Computed properties of Cs2KAlH6 (Fm-3m)

The starting structure is a calculated one from the Alexandria database (agm002154251).

How was it computed?
We optimised the atoms and lattice with plane-wave r2SCAN in VASP, keeping the symmetry. We then ran the hybrid HSE06 (Quantum ESPRESSO) on the result.

Computing times, on virtual CPUs of a shared Intel Xeon server
Method | k-points | One run
r2SCAN (VASP) | 5×5×5 | not given
MS2 (GPAW) | 5×5×5 | 88 s on 2 CPUs
TASK (VASP) | 5×5×5 | not given
HSE06 (Quantum ESPRESSO) | 3×3×3 | not given
DD-RSH-CAM (VASP) | 3×3×3 | not given
HSE06+BSE (VASP) | 4×4×4 | not given
One run is the wall time to compute the 10-atom cell from scratch, at fixed geometry with those k-points, plus any analysis of its bands, orbitals and charges, which differs between methods. One run of DD-RSH-CAM (VASP) leaves out the run for its permittivity. The time of a method with +BSE in its name includes its semilocal bands and screening, but not the run whose gap it borrows.

The thermal expansion is from quasi-harmonic theory to first order, for the perfect crystal. Against 74 measured crystals, r2SCAN's mean coefficient was typically 10% off, and one time in ten 30% or more. PBEsol's was no worse, at 9% and 21%. The phonons were computed in supercells, with k-meshes of their own. The learned potential's expansion is only a rough guide: typically 10% off PBEsol's, and at times a third or more.

Where are the atoms?
The crystal is cubic (Fm-3m). Its primitive cell in JSON:
{"lattice_angstrom": [[0.0, 4.4212, 4.4212], [4.4212, 0.0, 4.4212], [4.4212, 4.4212, 0.0]], "species": ["H", "H", "H", "H", "H", "H", "Al", "K", "Cs", "Cs"], "fractional": [[0.7008, 0.2992, 0.2992], [0.2992, 0.7008, 0.7008], [0.2992, 0.7008, 0.2992], [0.7008, 0.2992, 0.7008], [0.2992, 0.2992, 0.7008], [0.7008, 0.7008, 0.2992], [0.5, 0.5, 0.5], [0.0, 0.0, 0.0], [0.25, 0.25, 0.25], [0.75, 0.75, 0.75]]}

What does the calculation predict?
Band gap (eV): r2SCAN gives 3.51, HSE06 gives 3.92
Formation energy (eV/atom): r2SCAN gives −0.347
Volume per atom (Å³): r2SCAN gives 17.28
Mean linear thermal expansion coefficient at 300 K (10⁻⁶/K): r2SCAN gives 24.6

In r2SCAN the gap is indirect; the valence edge is mainly H s; the conduction edge is mainly Al s and K s. TASK in the program VASP disagrees on the band gap, giving 5.44 eV. LDA in the program Quantum ESPRESSO disagrees on the volume per atom, giving 15.65 Å³. Excitons were added by the Bethe-Salpeter equation (HSE06+BSE, in VASP), on PBEsol bands moved rigidly to the gap of HSE06. The equation's k-mesh and limited bands can put its refractive index 5% off, or 10% near the absorption edge. HSE06's gap is often 1 to 3 eV too narrow in a wide-gap crystal, and about 1 eV in a thin film, which puts the excitons too low by as much, and an index up to 15% too high. In HSE06+BSE, the mean refractive index at 589 nm is 2.09.

What is known of its stability?
At 0 K, r2SCAN finds no imaginary vibration at the zone centre.